Relaxed structures from a DFT study of interstitial Cu in ZrO2 (P42/nmc)

They can include metastable forms and reference structures, such as a clean host or a free molecule. Learned potentials proposed many of the starting structures, and made any amorphous part.

A periodic cell (CuO96Zr48, atomic moments summing to 0.8 μB), relaxed in r2SCAN:
145
Lattice="0 -7.2017 10.4544 7.2017 -10.8025 0 7.2017 10.8025 0" pbc="T T T"
O 4.498 -2.736 0.238
O 8.098 8.062 0.239
O 4.482 -6.318 0.264
O 8.103 -6.306 0.258
O 8.119 -2.725 0.284
O 11.683 -2.725 0.286
O 0.782 0.859 0.315
O 4.663 0.851 0.266
O 8.092 0.878 0.27
O 11.71 0.88 0.274
O 4.485 4.49 0.254
O 8.123 4.487 0.269
Cu 2.644 0.791 1.22
Zr 8.061 -8.067 1.33
Zr 4.482 -4.536 1.298
Zr 8.082 -4.522 1.325
Zr 11.689 -4.538 1.321
Zr 0.755 -1.028 1.314
Zr 4.593 -1.001 1.292
Zr 8.106 -0.922 1.3
Zr 11.656 -0.926 1.3
Zr 4.467 2.687 1.329
Zr 8.073 2.68 1.31
Zr 11.679 2.682 1.309
Zr 8.089 6.262 1.301
O 2.684 -4.467 2.328
O 6.264 -4.463 2.339
O 2.682 -0.959 2.258
O 9.884 2.708 2.334
O 6.305 6.335 2.341
O 6.271 -8.093 2.368
O 9.865 -7.815 2.399
O 9.885 -4.503 2.353
O 6.32 -0.904 2.365
O 9.887 -0.9 2.356
O 13.443 -0.901 2.377
O 6.299 2.701 2.374
O 8.091 -9.883 2.942
O 4.476 -6.285 2.863
O 8.034 -6.224 2.904
O 0.863 -2.666 2.875
O 4.498 -2.667 2.869
O 8.092 -2.706 2.892
O 11.678 -2.706 2.898
O 4.487 0.927 2.946
O 8.094 0.901 2.88
O 11.682 0.915 2.881
O 8.091 4.52 2.869
O 4.524 4.574 2.907
Zr 6.276 -9.892 3.934
Zr 2.684 -6.305 3.916
Zr 6.263 -6.295 3.924
Zr 9.883 -6.289 3.929
Zr 2.685 -2.7 3.894
Zr 6.294 -2.694 3.929
Zr 9.885 -2.707 3.928
Zr 13.468 -2.702 3.939
Zr 6.299 0.915 3.93
Zr 9.889 0.898 3.917
Zr 6.297 4.498 3.921
Zr 2.687 0.923 4
O 2.688 -4.491 4.92
O 2.684 -0.899 4.943
O 9.892 2.695 4.931
O 6.3 -11.696 4.968
O 6.28 -8.092 4.978
O 9.889 -8.086 5.006
O 6.273 -4.497 4.964
O 9.888 -4.469 4.988
O 13.502 -4.504 4.967
O 6.28 -0.892 4.964
O 9.892 -0.905 4.964
O 6.295 2.708 4.984
O 4.496 -9.905 5.488
O 8.093 -9.892 5.535
O 4.476 -6.3 5.477
O 8.09 -6.293 5.508
O 11.683 -6.297 5.514
O 0.891 -2.7 5.485
O 4.484 -2.694 5.477
O 8.066 -2.697 5.501
O 11.716 -2.7 5.502
O 4.48 0.909 5.536
O 8.089 0.897 5.488
O 8.106 4.499 5.485
Zr 8.092 -11.707 6.535
Zr 4.518 -8.104 6.514
Zr 0.873 -4.496 6.513
Zr 4.513 -4.493 6.506
Zr 8.099 -4.495 6.543
Zr 11.69 -4.5 6.545
Zr 4.496 -0.905 6.534
Zr 8.093 -0.901 6.534
Zr 11.694 -0.898 6.533
Zr 8.069 2.695 6.52
Zr 8.104 -8.086 6.56
Zr 11.686 -8.091 6.561
O 2.693 -8.081 7.515
O 2.695 -4.539 7.515
O 6.294 -11.708 7.575
O 9.895 -11.716 7.567
O 6.3 -8.112 7.586
O 9.894 -8.111 7.606
O 6.297 -4.501 7.574
O 9.894 -4.504 7.586
O 13.49 -4.509 7.578
O 6.293 -0.897 7.574
O 9.893 -0.896 7.564
O 6.287 2.694 7.591
O 8.096 -13.525 8.098
O 4.493 -9.9 8.092
O 8.1 -9.923 8.13
O 0.869 -6.311 8.092
O 4.52 -6.307 8.068
O 8.105 -6.307 8.116
O 11.693 -6.308 8.125
O 4.497 -2.717 8.09
O 8.095 -2.697 8.112
O 11.693 -2.699 8.11
O 4.489 0.883 8.131
O 8.096 0.907 8.095
Zr 2.702 -6.31 8.987
Zr 6.295 -13.524 9.139
Zr 2.695 -9.91 9.13
Zr 6.298 -9.942 9.133
Zr 2.7 -2.706 9.144
Zr 6.287 -2.725 9.148
Zr 6.29 0.86 9.134
Zr 9.895 -9.926 9.17
Zr 6.296 -6.321 9.169
Zr 9.894 -6.313 9.156
Zr 13.492 -6.324 9.174
Zr 9.893 -2.713 9.151
O 2.719 -8.079 10.102
O 2.7 -4.534 10.115
O 6.284 -15.307 10.191
O 6.295 -11.728 10.184
O 9.9 -11.726 10.188
O 6.33 -8.161 10.194
O 13.484 -8.155 10.205
O 9.902 -8.114 10.209
O 6.341 -4.501 10.187
O 9.904 -4.519 10.185
O 6.298 -0.925 10.187
O 9.902 -0.907 10.168

A periodic cell (CuO96Zr48, charge +2, atomic moments summing to 0.9 μB), relaxed in r2SCAN:
145
Lattice="0 -7.2017 10.4544 7.2017 -10.8025 0 7.2017 10.8025 0" pbc="T T T"
O 8.072 -6.238 0.242
O 4.507 -6.311 0.265
O 4.448 -2.692 0.268
O 8.106 -2.684 0.289
O 11.689 -2.702 0.29
O 8.098 0.903 0.261
O 11.72 0.901 0.265
O 4.468 4.5 0.261
O 8.095 4.481 0.263
O 8.111 8.066 0.265
O 7.966 -9.921 0.449
O 4.504 0.886 0.366
Cu 2.65 0.762 0.947
Zr 7.984 -7.976 1.278
Zr 4.518 -4.524 1.307
Zr 8.122 -4.452 1.325
Zr 11.683 -4.483 1.315
Zr 8.153 -0.883 1.309
Zr 11.662 -0.895 1.3
Zr 8.145 2.697 1.318
Zr 11.69 2.7 1.317
Zr 4.631 2.775 1.325
Zr 8.087 6.258 1.318
Zr 0.736 -1.037 1.397
Zr 4.66 -1.005 1.399
O 2.685 2.326 2.129
O 2.704 -4.481 2.321
O 2.709 -0.967 2.267
O 6.276 -8.118 2.381
O 6.337 -4.565 2.363
O 9.902 -4.586 2.386
O 6.403 -0.963 2.411
O 13.395 -0.986 2.415
O 9.909 -0.931 2.377
O 6.353 2.691 2.385
O 9.913 2.708 2.357
O 6.268 6.216 2.364
O 8.159 -6.454 2.88
O 4.508 -6.295 2.868
O 8.136 -2.767 2.903
O 11.675 -2.789 2.903
O 0.857 -2.721 2.882
O 4.552 -2.71 2.88
O 8.127 0.894 2.881
O 11.694 0.894 2.88
O 4.451 4.332 2.895
O 8.111 4.505 2.876
O 8.066 -10.102 3.012
O 4.555 0.782 2.964
Zr 2.711 -6.304 3.92
Zr 6.307 -6.321 3.92
Zr 2.704 -2.722 3.891
Zr 9.913 0.907 3.942
Zr 6.31 4.488 3.928
Zr 6.285 -9.925 3.958
Zr 9.906 -6.229 4.005
Zr 6.344 -2.707 3.966
Zr 9.909 -2.679 3.952
Zr 13.462 -2.706 3.968
Zr 2.704 0.86 3.971
Zr 6.334 0.884 3.961
O 9.901 -8.105 4.888
O 2.71 -4.497 4.906
O 9.909 2.7 4.949
O 6.301 -11.712 5.007
O 6.326 -8.112 4.986
O 6.323 -4.523 4.974
O 9.904 -4.468 5.015
O 13.492 -4.521 4.982
O 2.715 -0.95 4.966
O 6.311 -0.904 5.001
O 9.909 -0.896 4.991
O 6.29 2.693 4.99
O 4.509 -9.907 5.504
O 4.522 -6.309 5.46
O 8.134 -6.29 5.504
O 11.678 -6.291 5.512
O 0.884 -2.706 5.475
O 4.538 -2.705 5.478
O 8.095 -2.691 5.514
O 11.719 -2.695 5.512
O 4.48 0.892 5.541
O 8.104 0.9 5.506
O 8.091 4.496 5.474
O 8.143 -9.913 5.558
Zr 8.108 -11.722 6.546
Zr 4.545 -8.109 6.513
Zr 8.117 -8.108 6.537
Zr 11.714 -8.106 6.541
Zr 0.859 -4.49 6.495
Zr 4.571 -4.494 6.487
Zr 4.505 -0.914 6.545
Zr 8.074 2.699 6.526
Zr 8.122 -4.489 6.56
Zr 11.71 -4.495 6.565
Zr 8.112 -0.893 6.563
Zr 11.703 -0.898 6.562
O 2.717 -4.558 7.445
O 2.713 -8.047 7.516
O 6.306 -11.696 7.605
O 9.908 -11.708 7.589
O 6.329 -8.111 7.598
O 9.913 -8.094 7.566
O 6.333 -4.472 7.594
O 9.912 -4.51 7.609
O 13.496 -4.474 7.593
O 6.308 -0.905 7.603
O 9.908 -0.865 7.603
O 6.292 2.69 7.603
O 8.108 -13.518 8.085
O 4.495 -9.864 8.12
O 8.11 -9.906 8.143
O 0.847 -6.297 8.079
O 4.587 -6.289 8.053
O 8.114 -6.297 8.116
O 11.721 -6.297 8.123
O 4.498 -2.725 8.097
O 8.119 -2.687 8.118
O 11.697 -2.681 8.111
O 4.504 0.891 8.133
O 8.113 0.931 8.118
Zr 2.729 -6.238 8.828
Zr 6.303 -13.471 9.135
Zr 6.304 -9.895 9.143
Zr 9.911 -9.903 9.15
Zr 9.923 -6.286 9.147
Zr 2.699 -2.674 9.135
Zr 6.306 -2.696 9.137
Zr 6.305 0.883 9.147
Zr 2.699 -9.883 9.177
Zr 6.357 -6.312 9.156
Zr 13.487 -6.315 9.181
Zr 9.911 -2.689 9.163
O 2.595 -4.522 10.03
O 2.622 -7.95 10.116
O 6.328 -15.287 10.199
O 6.265 -11.673 10.203
O 9.902 -11.694 10.208
O 6.282 -8.098 10.234
O 9.909 -8.089 10.2
O 13.505 -8.127 10.23
O 6.26 -4.512 10.213
O 9.909 -4.505 10.213
O 6.287 -0.909 10.205
O 9.905 -0.899 10.186

A periodic cell (CuO40Zr20, charge +2, atomic moments summing to 0.9 μB), relaxed in r2SCAN:
61
Lattice="3.6008 7.2017 -5.2272 3.6008 7.2017 5.2272 7.2017 -3.6008 -5.2272" pbc="T T T"
O 9.873 2.698 -8.066
O 8.102 4.517 -7.612
Zr 6.314 4.51 -6.536
Zr 9.912 4.49 -6.542
O 6.302 6.319 -5.587
O 6.286 2.699 -5.468
O 9.923 2.701 -5.466
O 9.887 6.306 -5.452
O 13.558 9.906 -5.465
O 8.103 0.929 -5.012
O 4.495 4.464 -5.021
O 8.103 4.47 -5.012
O 11.692 8.138 -5.006
O 8.075 8.101 -4.84
Zr 7.975 -0.792 -3.92
Zr 4.554 2.676 -3.923
Zr 8.103 2.699 -3.946
Zr 4.393 6.171 -3.928
Zr 8.234 6.193 -3.922
Zr 11.729 6.352 -3.929
Cu 6.305 8.099 -3.923
Zr 11.703 9.902 -3.905
Zr 8.21 10.031 -3.933
O 6.303 6.328 -3.016
O 6.303 9.866 -3.013
O 2.719 2.68 -2.931
O 6.267 -0.895 -2.83
O 6.339 2.712 -2.845
O 9.868 2.687 -2.844
O 9.941 6.293 -2.831
O 9.931 9.899 -2.84
O 8.107 0.849 -2.385
O 4.508 4.521 -2.399
O 8.102 4.55 -2.386
O 11.705 8.083 -2.384
O 8.098 11.682 -2.4
O 4.541 0.925 -2.336
O 4.52 8.101 -2.265
O 8.085 8.092 -2.266
Zr 2.705 0.902 -1.453
Zr 6.337 0.885 -1.31
Zr 2.692 4.493 -1.309
Zr 6.289 4.469 -1.315
Zr 9.871 4.517 -1.312
Zr 9.896 8.112 -1.316
Zr 6.319 11.738 -1.312
Zr 6.303 8.103 -1.169
O 2.711 2.684 -0.357
O 6.33 6.265 -0.29
O 6.278 9.94 -0.289
O 6.255 2.699 -0.24
O 9.927 6.295 -0.225
O 4.51 4.538 0.206
O 8.115 4.466 0.22
O 4.522 8.117 0.308
O 8.084 8.085 0.306
O 0.939 0.9 0.392
Zr 8.08 6.25 1.299
Zr 4.453 6.325 1.305
O 6.288 6.319 2.296
O 4.468 8.076 2.895

A periodic cell (CuO40Zr20, charge +3, net moment 2 μB), relaxed in HSE06:
61
Lattice="3.6008 7.2017 -5.2272 3.6008 7.2017 5.2272 7.2017 -3.6008 -5.2272" pbc="T T T"
O 9.804 2.603 -7.967
O 8.088 4.539 -7.565
Zr 6.304 4.54 -6.504
Zr 9.879 4.497 -6.498
O 6.234 6.518 -5.688
O 6.3 2.701 -5.43
O 9.884 2.696 -5.415
O 9.901 6.301 -5.399
O 13.516 9.903 -5.371
O 8.137 0.908 -4.96
O 4.539 4.511 -4.966
O 8.024 4.529 -4.953
O 11.693 8.13 -4.979
O 8.128 8.095 -4.846
Cu 6.249 8.074 -4.451
Zr 4.622 2.667 -3.975
Zr 11.716 6.323 -3.975
Zr 7.933 -0.814 -3.879
Zr 8.106 2.727 -3.935
Zr 11.695 9.89 -3.873
Zr 4.311 6.199 -3.808
Zr 8.294 6.243 -3.83
Zr 8.271 9.947 -3.819
O 6.301 6.616 -3.16
O 6.284 9.523 -3.152
O 2.751 2.683 -3.029
O 6.249 -0.911 -2.792
O 6.372 2.689 -2.797
O 9.831 2.691 -2.787
O 9.983 6.247 -2.784
O 9.972 9.939 -2.752
O 4.612 0.913 -2.452
O 8.059 11.612 -2.351
O 8.145 0.745 -2.343
O 4.535 4.555 -2.341
O 8.065 4.616 -2.336
O 11.708 8.016 -2.341
O 8.196 8.084 -2.293
O 4.411 7.997 -2.231
Zr 2.723 0.887 -1.818
Zr 6.356 0.857 -1.301
Zr 2.682 4.463 -1.267
Zr 9.883 4.507 -1.282
Zr 6.291 8.074 -1.306
Zr 9.927 8.096 -1.279
Zr 6.291 4.385 -1.238
Zr 6.314 11.78 -1.228
O 2.56 2.455 -0.45
O 6.284 6.224 -0.402
O 6.269 9.929 -0.413
O 6.261 2.653 -0.152
O 9.892 6.3 -0.18
O 4.392 4.427 0.266
O 8.098 4.445 0.253
O 4.546 8.088 0.296
O 8.041 8.085 0.256
O 0.745 0.878 0.474
Zr 4.385 6.294 1.265
Zr 8.11 6.253 1.251
O 6.269 6.279 2.198
O 4.421 8.029 2.816

A periodic cell (CuO40Zr20, charge +2, net moment 1 μB), relaxed in HSE06:
61
Lattice="3.6008 7.2017 -5.2272 3.6008 7.2017 5.2272 7.2017 -3.6008 -5.2272" pbc="T T T"
O 9.798 2.642 -8.009
O 8.072 4.521 -7.561
Zr 9.892 4.505 -6.517
Zr 6.293 4.573 -6.5
O 6.231 6.47 -5.58
O 6.264 2.726 -5.494
O 9.876 2.723 -5.42
O 9.899 6.308 -5.436
O 13.507 9.894 -5.4
O 8.082 0.958 -4.978
O 4.494 4.501 -4.978
O 8.041 4.525 -4.958
O 11.676 8.141 -4.995
O 8.101 8.1 -4.866
Cu 6.249 7.987 -4.307
Zr 4.607 2.68 -3.973
Zr 11.71 6.339 -3.972
Zr 7.975 -0.783 -3.94
Zr 8.13 2.749 -3.919
Zr 11.677 9.915 -3.903
Zr 8.224 9.986 -3.919
Zr 4.337 6.185 -3.802
Zr 8.257 6.226 -3.821
O 2.735 2.592 -3.069
O 6.286 9.547 -3.137
O 6.302 6.244 -2.975
O 6.358 2.705 -2.859
O 6.291 -0.948 -2.824
O 9.878 2.665 -2.808
O 9.978 6.229 -2.816
O 9.923 9.886 -2.839
O 8.14 0.78 -2.368
O 4.604 0.894 -2.41
O 4.46 4.48 -2.354
O 11.698 8.026 -2.37
O 8.074 11.613 -2.364
O 8.139 4.518 -2.332
O 8.142 7.979 -2.292
O 4.464 7.901 -2.215
Zr 2.747 0.952 -1.66
Zr 6.36 0.887 -1.296
Zr 2.655 4.523 -1.268
Zr 6.292 4.506 -1.34
Zr 6.301 8.07 -1.274
Zr 9.908 8.118 -1.307
Zr 6.32 11.778 -1.262
Zr 9.924 4.505 -1.249
O 2.573 2.649 -0.472
O 6.251 9.923 -0.426
O 6.292 6.255 -0.288
O 6.25 2.71 -0.249
O 9.911 6.32 -0.215
O 4.431 4.498 0.253
O 8.108 4.479 0.259
O 4.513 8.104 0.314
O 8.066 8.09 0.267
O 0.762 0.886 0.475
Zr 4.446 6.319 1.295
Zr 8.108 6.266 1.286
O 6.291 6.295 2.287
O 4.466 8.021 2.885

A periodic cell (CuO40Zr20, charge +1), relaxed in HSE06:
61
Lattice="3.6008 7.2017 -5.2272 3.6008 7.2017 5.2272 7.2017 -3.6008 -5.2272" pbc="T T T"
O 9.877 2.699 -8.104
O 8.104 4.517 -7.583
Zr 6.312 4.51 -6.54
Zr 9.914 4.489 -6.543
O 6.304 6.31 -5.585
O 6.288 2.701 -5.494
O 9.922 2.7 -5.494
O 9.894 6.287 -5.471
O 13.524 9.882 -5.495
O 8.105 0.923 -4.974
O 4.495 4.476 -4.995
O 8.104 4.475 -4.977
O 11.68 8.115 -4.973
O 8.14 8.102 -4.887
Zr 8.008 -0.82 -3.916
Zr 4.53 2.691 -3.926
Zr 8.105 2.701 -3.92
Zr 4.418 6.207 -3.933
Zr 8.199 6.216 -3.916
Zr 11.718 6.328 -3.925
Cu 6.306 8.097 -3.925
Zr 11.703 9.903 -3.931
Zr 8.188 9.999 -3.933
O 6.304 6.263 -2.968
O 6.303 9.93 -2.963
O 6.278 -0.894 -2.856
O 2.708 2.675 -2.931
O 6.317 2.724 -2.878
O 9.892 2.675 -2.878
O 9.929 6.291 -2.855
O 9.929 9.9 -2.876
O 8.085 0.88 -2.356
O 4.491 4.511 -2.379
O 8.127 4.516 -2.356
O 11.705 8.084 -2.356
O 8.116 11.69 -2.379
O 4.529 0.918 -2.33
O 4.511 8.093 -2.271
O 8.097 8.096 -2.268
Zr 2.7 0.899 -1.429
Zr 6.306 0.895 -1.282
Zr 2.694 4.494 -1.313
Zr 6.302 4.504 -1.341
Zr 9.904 4.507 -1.282
Zr 9.897 8.113 -1.314
Zr 6.31 11.706 -1.34
Zr 6.303 8.103 -1.197
O 2.706 2.693 -0.354
O 6.285 2.722 -0.27
O 6.323 6.278 -0.294
O 6.282 9.928 -0.292
O 9.915 6.316 -0.244
O 4.51 4.526 0.231
O 0.869 0.901 0.338
O 8.126 4.488 0.255
O 4.526 8.108 0.308
O 8.077 8.098 0.31
Zr 4.478 6.313 1.301
Zr 8.091 6.273 1.302
O 6.299 6.325 2.293
O 4.477 8.08 2.895

A periodic cell (CuO40Zr20, net moment 1 μB), relaxed in HSE06:
61
Lattice="3.6008 7.2017 -5.2272 3.6008 7.2017 5.2272 7.2017 -3.6008 -5.2272" pbc="T T T"
O 9.813 2.7 -8.08
O 8.075 4.533 -7.58
Zr 6.298 4.482 -6.536
Zr 9.88 4.454 -6.55
O 6.346 6.326 -5.614
O 6.276 2.679 -5.506
O 9.924 2.68 -5.485
O 9.935 6.212 -5.469
O 13.477 9.863 -5.47
O 8.115 0.902 -4.959
O 8.106 4.442 -4.974
O 4.487 4.47 -4.996
O 8.268 8.025 -4.955
O 11.667 8.061 -4.95
Zr 4.513 2.663 -3.956
Cu 6.237 7.959 -4.026
Zr 11.622 9.872 -3.951
Zr 8.071 -0.88 -3.905
Zr 8.093 2.665 -3.885
Zr 4.322 6.167 -3.909
Zr 8.196 6.171 -3.927
Zr 11.704 6.263 -3.919
Zr 8.048 9.862 -3.918
O 6.278 6.206 -3.003
O 2.708 2.651 -2.93
O 9.896 2.707 -2.872
O 6.277 2.812 -2.919
O 9.909 6.289 -2.859
O 9.892 9.879 -2.875
O 6.26 10.218 -2.863
O 6.3 -0.913 -2.844
O 4.557 0.938 -2.38
O 4.429 4.527 -2.37
O 8.035 0.999 -2.328
O 8.118 4.513 -2.339
O 4.5 8.086 -2.285
O 8.08 8.115 -2.295
O 11.693 8.052 -2.34
O 8.146 11.793 -2.349
Zr 2.728 0.876 -1.498
Zr 6.264 4.46 -1.361
Zr 2.662 4.478 -1.28
Zr 9.901 4.476 -1.263
Zr 9.89 8.093 -1.32
Zr 6.295 11.683 -1.34
Zr 6.295 0.84 -1.248
Zr 6.288 8.069 -1.225
O 2.692 2.65 -0.346
O 6.345 2.697 -0.296
O 6.318 6.247 -0.333
O 9.893 6.306 -0.254
O 6.295 9.891 -0.278
O 4.488 4.472 0.23
O 0.764 0.85 0.341
O 8.129 4.477 0.27
O 4.555 8.059 0.31
O 8.081 8.074 0.275
Zr 4.476 6.233 1.286
Zr 8.135 6.258 1.285
O 6.318 6.387 2.244
O 4.478 8.113 2.903

A periodic cell (CuO40Zr20, charge -1), relaxed in HSE06:
61
Lattice="3.6008 7.2017 -5.2272 3.6008 7.2017 5.2272 7.2017 -3.6008 -5.2272" pbc="T T T"
O 9.748 2.681 -8.049
O 8.086 4.563 -7.571
Zr 6.31 4.489 -6.546
Zr 9.872 4.46 -6.518
O 6.386 6.338 -5.613
O 6.287 2.694 -5.526
O 9.928 2.685 -5.463
O 10.005 6.198 -5.489
O 13.437 9.858 -5.455
O 4.458 4.46 -4.972
O 8.115 4.475 -4.963
O 8.453 8.028 -5.016
O 8.121 0.914 -4.943
O 11.697 8.04 -4.936
Zr 4.494 2.642 -3.96
Cu 6.103 7.814 -4.049
Zr 11.56 9.877 -3.984
Zr 8.146 -0.922 -3.932
Zr 8.106 2.702 -3.862
Zr 4.23 6.126 -3.871
Zr 8.143 6.248 -3.92
Zr 11.682 6.228 -3.92
Zr 7.939 9.721 -3.947
O 2.702 2.637 -2.952
O 6.221 6.088 -2.997
O 6.347 -0.883 -2.854
O 6.259 2.829 -2.95
O 9.917 2.781 -2.873
O 9.896 6.261 -2.87
O 9.842 9.925 -2.906
O 6.276 10.296 -2.855
O 4.574 0.948 -2.395
O 8.079 1.081 -2.316
O 4.376 4.514 -2.341
O 8.1 4.501 -2.322
O 4.475 8.045 -2.279
O 11.662 8.046 -2.339
O 8.119 8.088 -2.297
O 8.149 11.918 -2.275
Zr 2.756 0.897 -1.476
Zr 6.237 4.467 -1.367
Zr 6.341 0.827 -1.284
Zr 2.615 4.521 -1.275
Zr 9.894 4.472 -1.275
Zr 6.286 8.059 -1.279
Zr 9.901 8.09 -1.296
Zr 6.304 11.692 -1.311
O 2.696 2.7 -0.374
O 6.446 2.703 -0.354
O 6.311 6.255 -0.351
O 9.911 6.314 -0.263
O 6.31 9.864 -0.309
O 4.516 4.433 0.275
O 8.148 4.503 0.29
O 4.565 8.038 0.32
O 8.105 8.07 0.258
O 0.661 0.812 0.359
Zr 4.51 6.201 1.299
Zr 8.173 6.273 1.294
O 6.35 6.41 2.238
O 4.504 8.139 2.944

A periodic cell (CuO40Zr20, net moment 1 μB), relaxed in HSE06:
61
Lattice="3.6008 7.2017 -5.2272 3.6008 7.2017 5.2272 7.2017 -3.6008 -5.2272" pbc="T T T"
O 9.858 2.691 -8.113
O 8.103 4.52 -7.582
Zr 6.312 4.501 -6.553
Zr 9.907 4.483 -6.551
O 6.322 6.314 -5.568
O 6.288 2.704 -5.516
O 9.935 2.709 -5.502
O 10.025 6.233 -5.511
O 13.535 9.876 -5.517
O 8.118 0.963 -4.996
O 4.495 4.468 -5.007
O 8.107 4.507 -4.981
O 8.445 8.083 -4.984
O 11.719 8.099 -4.98
Zr 11.662 9.896 -3.963
Zr 8.004 -0.754 -3.934
Zr 4.493 2.682 -3.923
Zr 8.104 2.755 -3.908
Zr 4.371 6.178 -3.945
Zr 8.121 6.306 -3.934
Zr 11.681 6.305 -3.923
Zr 8.09 9.871 -3.946
Cu 6.162 8.083 -3.828
O 6.286 -0.879 -2.867
O 2.692 2.672 -2.92
O 6.289 2.743 -2.913
O 9.904 2.693 -2.897
O 6.263 6.183 -2.945
O 9.899 6.304 -2.873
O 9.913 9.88 -2.897
O 6.253 10.051 -2.918
O 8.082 0.941 -2.385
O 4.453 4.489 -2.393
O 11.701 8.073 -2.367
O 8.124 11.727 -2.373
O 4.517 0.926 -2.348
O 8.12 4.484 -2.346
O 8.075 8.105 -2.278
O 4.54 8.081 -2.246
Zr 2.697 0.905 -1.397
Zr 6.277 4.492 -1.374
Zr 6.298 11.683 -1.364
Zr 6.309 0.885 -1.29
Zr 2.683 4.506 -1.315
Zr 9.89 4.521 -1.273
Zr 9.906 8.135 -1.349
Zr 6.295 8.079 -1.137
O 2.709 2.699 -0.335
O 6.413 2.749 -0.314
O 6.35 6.239 -0.272
O 9.93 6.358 -0.263
O 6.303 9.914 -0.278
O 4.495 4.485 0.21
O 8.204 4.508 0.277
O 8.069 8.09 0.304
O 0.813 0.912 0.373
O 4.6 8.061 0.354
Zr 4.488 6.235 1.304
Zr 8.091 6.274 1.311
O 6.303 6.324 2.31
O 4.479 8.109 2.938

A periodic cell (CuO40Zr20, charge +3), relaxed in HSE06:
61
Lattice="3.6008 7.2017 -5.2272 3.6008 7.2017 5.2272 7.2017 -3.6008 -5.2272" pbc="T T T"
O 9.787 2.634 -7.966
O 8.081 4.535 -7.563
Zr 6.298 4.539 -6.514
Zr 9.897 4.53 -6.492
O 6.23 6.578 -5.577
O 6.272 2.719 -5.486
O 9.865 2.743 -5.385
O 9.873 6.359 -5.413
O 13.545 9.942 -5.342
O 8.082 0.966 -4.998
O 4.529 4.518 -4.983
O 8.007 4.545 -4.964
O 11.712 8.169 -5.03
O 8.009 8.1 -4.79
O 4.45 8.075 -4.682
Cu 6.243 7.993 -4.424
Zr 4.641 2.671 -3.988
Zr 11.681 6.366 -3.994
Zr 7.964 -0.762 -3.948
Zr 8.139 2.762 -3.933
Zr 11.686 9.917 -3.884
Zr 8.246 10.017 -3.91
Zr 8.243 6.218 -3.774
Zr 4.339 6.164 -3.734
O 6.284 9.406 -3.236
O 6.296 6.224 -2.939
O 6.301 -0.939 -2.81
O 6.386 2.693 -2.843
O 9.867 2.676 -2.772
O 9.978 6.222 -2.798
O 9.931 9.919 -2.805
O 8.194 0.745 -2.397
O 4.628 0.912 -2.419
O 4.45 4.455 -2.353
O 11.688 8.024 -2.395
O 8.058 11.595 -2.374
O 8.128 4.521 -2.337
O 8.156 7.948 -2.266
O 4.45 7.867 -2.181
Zr 2.743 1.003 -1.764
Zr 6.415 0.883 -1.358
Zr 2.637 4.547 -1.256
Zr 6.272 4.494 -1.309
Zr 9.897 4.488 -1.286
Zr 6.304 8.044 -1.282
Zr 9.908 8.091 -1.295
Zr 6.345 11.818 -1.217
O 2.55 2.654 -0.533
O 6.273 9.923 -0.514
O 6.276 6.25 -0.259
O 6.197 2.665 -0.226
O 9.94 6.273 -0.19
O 4.416 4.507 0.25
O 8.066 4.464 0.247
O 4.49 8.125 0.316
O 8.091 8.068 0.272
Zr 8.1 6.246 1.292
Zr 4.437 6.338 1.298
O 6.333 9.785 2.073
O 6.286 6.291 2.306
O 4.446 8.016 2.869

A periodic cell (CuO40Zr20, charge +3, net moment 2 μB), relaxed in DD-RSH-CAM:
61
Lattice="3.6008 7.2017 -5.2272 3.6008 7.2017 5.2272 7.2017 -3.6008 -5.2272" pbc="T T T"
O 9.799 2.607 -7.969
O 8.078 4.549 -7.549
Zr 6.304 4.548 -6.496
Zr 9.868 4.498 -6.496
O 6.257 6.542 -5.722
O 6.302 2.697 -5.434
O 9.881 2.698 -5.421
O 9.902 6.3 -5.401
O 13.522 9.911 -5.375
O 4.552 4.522 -4.953
O 11.696 8.135 -4.966
O 8.147 0.896 -4.945
O 8.02 4.529 -4.937
O 8.139 8.094 -4.802
Cu 6.259 8.077 -4.483
Zr 4.635 2.67 -3.976
Zr 11.705 6.327 -3.98
Zr 7.926 -0.821 -3.863
Zr 8.103 2.721 -3.941
Zr 11.696 9.89 -3.864
Zr 4.303 6.205 -3.796
Zr 8.293 6.241 -3.82
Zr 8.277 9.949 -3.808
O 6.3 6.652 -3.191
O 6.285 9.494 -3.184
O 2.749 2.677 -3.066
O 6.243 -0.915 -2.793
O 6.38 2.695 -2.802
O 9.819 2.68 -2.795
O 9.982 6.256 -2.786
O 9.978 9.934 -2.753
O 4.62 0.923 -2.437
O 8.142 0.734 -2.323
O 4.533 4.557 -2.325
O 8.063 4.625 -2.317
O 11.714 8.008 -2.327
O 8.199 8.086 -2.265
O 8.061 11.612 -2.333
O 4.402 8 -2.217
Zr 2.712 0.886 -1.876
Zr 6.355 0.855 -1.295
Zr 2.681 4.454 -1.263
Zr 9.873 4.509 -1.278
Zr 6.289 8.074 -1.319
Zr 9.935 8.092 -1.275
Zr 6.289 4.381 -1.234
Zr 6.315 11.788 -1.225
O 2.581 2.428 -0.487
O 6.287 6.224 -0.434
O 6.27 9.932 -0.444
O 6.257 2.652 -0.154
O 9.893 6.294 -0.181
O 4.383 4.423 0.279
O 8.094 4.44 0.267
O 4.538 8.09 0.305
O 8.047 8.084 0.276
O 0.765 0.879 0.492
Zr 8.113 6.248 1.25
Zr 4.368 6.295 1.26
O 6.263 6.285 2.162
O 4.399 8.019 2.82
